Crystal record: SnReS2Se2 (P-6m2)

SnReS2Se2 was derived from MoReS2Se2 (P-6m2; itself made from MoS2 by substitution) by replacing Mo by Sn.

Method
We optimised the atoms and lattice with plane-wave PBE+D3(BJ) in GPAW, keeping the symmetry. We then ran r2SCAN (VASP) on the result. For comparison we relaxed it with LDA (VASP).

Computing times, on virtual CPUs of a shared server
Method | k-points | One run
PBE+D3(BJ) (GPAW) | 12×12×3 | 93 s on 2 CPUs
LDA (VASP) | 12×12×3 | not given
r2SCAN (VASP) | 12×12×3 | not given
One run is the wall time to compute the 6-atom cell from scratch, at fixed geometry with those k-points, plus any analysis of its bands, orbitals and charges, which differs between methods.

The density of states is a broadened average over interpolated bands, and can be 20% or more from the value at the Fermi level itself. The formation energy's elemental references include the S8 molecule.

Structure
The crystal is hexagonal, P-6m2 (No. 187), with a = 3.453 Å, c = 12.153 Å. Its sites are S 2i (2/3, 1/3, 0.3850); Se 2h (1/3, 2/3, 0.1501); Sn 1e (2/3, 1/3, 0); Re 1d (1/3, 2/3, 1/2).

Properties
Method | Formation energy (eV/atom) | Volume per atom (Å³) | Density of states at E_F (states/eV per atom)
PBE+D3(BJ) | −0.134 | 20.91 | 0.57
r2SCAN | n/a | n/a | 0.50
LDA | −0.149 | 20.43 | 0.58

It has no band gap in PBE+D3(BJ), and the states at the Fermi level are mainly Re d and Se p.